Relaxed structures: NbWTe4

In NbWTe4, every Te atom was replaced by S or Se. Each began in the structure of NbWTe4, and the atoms and the lattice relaxed within its symmetry.

NbWTe4 (Cm), relaxed in r2SCAN+rVV10 (our DFT code):
{"group": "Cm", "cell": {"a": 14.52, "b": 3.548, "c": 6.52, "beta": 110.97}, "sites": [["Nb", "2a", 0.0016, 0, 0.9997], ["Te", "2a", 0.097, 0, 0.4747], ["Te", "2a", 0.1482, 0.5, 0.0101], ["Te", "2a", 0.3424, 0.5, 0.6102], ["Te", "2a", 0.3906, 0, 0.1662], ["W", "2a", 0.4873, 0, 0.6289]]}

NbWTe4 (Cm), relaxed in rVV10 (our DFT code):
{"group": "Cm", "cell": {"a": 14.706, "b": 3.595, "c": 6.607, "beta": 111.02}, "sites": [["Nb", "2a", 0.0016, 0, 0.9995], ["Te", "2a", 0.0983, 0, 0.4759], ["Te", "2a", 0.149, 0.5, 0.0114], ["Te", "2a", 0.3413, 0.5, 0.6095], ["Te", "2a", 0.3895, 0, 0.1639], ["W", "2a", 0.4873, 0, 0.6295]]}

NbWTe4 (Cm), relaxed in rev-vdW-DF2 (VASP):
{"group": "Cm", "cell": {"a": 14.48, "b": 3.539, "c": 6.52, "beta": 111.48}, "sites": [["Nb", "2a", 0.002, 0, 0.0002], ["Te", "2a", 0.0986, 0, 0.4773], ["Te", "2a", 0.1508, 0.5, 0.013], ["Te", "2a", 0.3397, 0.5, 0.6068], ["Te", "2a", 0.389, 0, 0.1635], ["W", "2a", 0.4869, 0, 0.6288]]}

NbWTe4 (Cm), relaxed in BEEF-vdW (VASP):
{"group": "Cm", "cell": {"a": 14.971, "b": 3.547, "c": 6.576, "beta": 109.53}, "sites": [["Nb", "2a", 0.001, 0, 0.9989], ["Te", "2a", 0.0949, 0, 0.4685], ["Te", "2a", 0.1445, 0.5, 0.0012], ["Te", "2a", 0.346, 0.5, 0.6183], ["Te", "2a", 0.3927, 0, 0.1724], ["W", "2a", 0.4878, 0, 0.6305]]}

NbWTe4 (Cm), relaxed in LDA (SIESTA):
{"group": "Cm", "cell": {"a": 14.239, "b": 3.514, "c": 6.438, "beta": 111.72}, "sites": [["Nb", "2a", 0.0023, 0, 0.0003], ["Te", "2a", 0.1005, 0, 0.4789], ["Te", "2a", 0.1531, 0.5, 0.0173], ["Te", "2a", 0.337, 0.5, 0.6052], ["Te", "2a", 0.3874, 0, 0.1592], ["W", "2a", 0.4867, 0, 0.6288]]}

NbWS4 (C2/m), unstable to distortion according to a learned potential, relaxed in r2SCAN+rVV10 (our DFT code):
{"group": "C2/m", "cell": {"a": 13.209, "b": 3.288, "c": 5.706, "beta": 115.46}, "sites": [["Nb", "2d", 0, 0.5, 0.5], ["S", "4i", 0.1282, 0.5, 0.2888], ["S", "4i", 0.13, 0, 0.8017], ["W", "2a", 0, 0, 0]]}

NbWS4 (C2/m), unstable to distortion according to a learned potential, relaxed in rVV10 (our DFT code):
{"group": "C2/m", "cell": {"a": 13.257, "b": 3.328, "c": 5.774, "beta": 115.67}, "sites": [["Nb", "2d", 0, 0.5, 0.5], ["S", "4i", 0.13, 0.5, 0.291], ["S", "4i", 0.1316, 0, 0.8027], ["W", "2a", 0, 0, 0]]}

NbWS4 (C2/m), unstable to distortion according to a learned potential, relaxed in BEEF-vdW (VASP):
{"group": "C2/m", "cell": {"a": 14.001, "b": 3.295, "c": 5.713, "beta": 114.04}, "sites": [["Nb", "2b", 0, 0.5, 0], ["S", "4i", 0.1212, 0.5, 0.4596], ["S", "4i", 0.1228, 0, 0.9507], ["W", "2c", 0, 0, 0.5]]}

NbWS4 (C2/m), unstable to distortion according to a learned potential, relaxed in LDA (SIESTA):
{"group": "C2/m", "cell": {"a": 12.682, "b": 3.23, "c": 5.601, "beta": 116.01}, "sites": [["Nb", "2d", 0, 0.5, 0.5], ["S", "4i", 0.1356, 0.5, 0.2962], ["S", "4i", 0.1373, 0, 0.808], ["W", "2a", 0, 0, 0]]}

NbWSe4 (Cm), relaxed in r2SCAN+rVV10 (our DFT code):
{"group": "Cm", "cell": {"a": 13.494, "b": 3.35, "c": 6.118, "beta": 112.54}, "sites": [["Nb", "2a", 0.4995, 0.5, 0.0151], ["Se", "2a", 0.1047, 0, 0.4911], ["Se", "2a", 0.1432, 0.5, 0.0169], ["Se", "2a", 0.3471, 0.5, 0.6016], ["Se", "2a", 0.3828, 0, 0.1499], ["W", "2a", 0.4897, 0, 0.615]]}

NbWSe4 (Cm), relaxed in rVV10 (our DFT code):
{"group": "Cm", "cell": {"a": 13.616, "b": 3.393, "c": 6.215, "beta": 112.74}, "sites": [["Nb", "2a", 0.4995, 0.5, 0.0144], ["Se", "2a", 0.1059, 0, 0.4916], ["Se", "2a", 0.1449, 0.5, 0.0188], ["Se", "2a", 0.3453, 0.5, 0.6006], ["Se", "2a", 0.3818, 0, 0.1486], ["W", "2a", 0.4896, 0, 0.6158]]}

NbWSe4 (Cm), relaxed in rev-vdW-DF2 (VASP):
{"group": "Cm", "cell": {"a": 13.449, "b": 3.339, "c": 6.139, "beta": 113.15}, "sites": [["Nb", "2a", 0, 0, 0.0149], ["Se", "2a", 0.1062, 0, 0.4927], ["Se", "2a", 0.1468, 0.5, 0.0196], ["Se", "2a", 0.3437, 0.5, 0.5983], ["Se", "2a", 0.3813, 0, 0.1488], ["W", "2a", 0.4891, 0, 0.6154]]}

NbWSe4 (Cm), relaxed in BEEF-vdW (VASP):
{"group": "Cm", "cell": {"a": 13.977, "b": 3.353, "c": 6.182, "beta": 110.54}, "sites": [["Nb", "2a", 0.0011, 0, 0.986], ["Se", "2a", 0.1138, 0.5, 0.8405], ["Se", "2a", 0.148, 0, 0.3879], ["Se", "2a", 0.3616, 0, 0.9939], ["Se", "2a", 0.3987, 0.5, 0.5187], ["W", "2a", 0.0097, 0.5, 0.3833]]}

NbWSe4 (Cm), relaxed in LDA (SIESTA):
{"group": "Cm", "cell": {"a": 13.155, "b": 3.316, "c": 6.058, "beta": 113.38}, "sites": [["Nb", "2a", 0.0005, 0, 0.0148], ["Se", "2a", 0.1087, 0, 0.4937], ["Se", "2a", 0.1499, 0.5, 0.0247], ["Se", "2a", 0.3401, 0.5, 0.5967], ["Se", "2a", 0.3792, 0, 0.1445], ["W", "2a", 0.4887, 0, 0.6153]]}

NbWSe4 (Cm), held on the lattice of NbWTe4, relaxed in r2SCAN+rVV10 (our DFT code):
{"group": "Cm", "cell": {"a": 14.519, "b": 3.548, "c": 6.519, "beta": 111.02}, "sites": [["Nb", "2a", 0.4946, 0.5, 0.0083], ["Se", "2a", 0.0894, 0, 0.4859], ["Se", "2a", 0.1234, 0.5, 0.007], ["Se", "2a", 0.3666, 0.5, 0.6087], ["Se", "2a", 0.3987, 0, 0.1584], ["W", "2a", 0.4943, 0, 0.6214]]}

NbWSe4 (Cm), held on the lattice of NbWTe4, relaxed in rVV10 (our DFT code):
{"group": "Cm", "cell": {"a": 14.694, "b": 3.595, "c": 6.607, "beta": 110.99}, "sites": [["Nb", "2a", 0.4947, 0.5, 0.008], ["Se", "2a", 0.0904, 0, 0.486], ["Se", "2a", 0.1248, 0.5, 0.0081], ["Se", "2a", 0.3653, 0.5, 0.6082], ["Se", "2a", 0.3975, 0, 0.1569], ["W", "2a", 0.4943, 0, 0.6224]]}

NbWSe4 (Cm), held on the lattice of NbWTe4, relaxed in BEEF-vdW (VASP):
{"group": "Cm", "cell": {"a": 14.959, "b": 3.547, "c": 6.577, "beta": 109.39}, "sites": [["Nb", "2a", 0.0055, 0, 0.9932], ["Se", "2a", 0.0984, 0.5, 0.8349], ["Se", "2a", 0.1306, 0, 0.3824], ["Se", "2a", 0.3796, 0, 0.0015], ["Se", "2a", 0.4133, 0.5, 0.521], ["W", "2a", 0.0056, 0.5, 0.3773]]}

NbWSe4 (Cm), held on the lattice of NbWTe4, relaxed in LDA (SIESTA):
{"group": "Cm", "cell": {"a": 14.24, "b": 3.514, "c": 6.438, "beta": 111.72}, "sites": [["Nb", "2a", 0.0024, 0, 0.9904], ["Se", "2a", 0.1035, 0.5, 0.8417], ["Se", "2a", 0.1403, 0, 0.3937], ["Se", "2a", 0.3698, 0, 0.9887], ["Se", "2a", 0.4086, 0.5, 0.5164], ["W", "2a", 0.0084, 0.5, 0.3794]]}
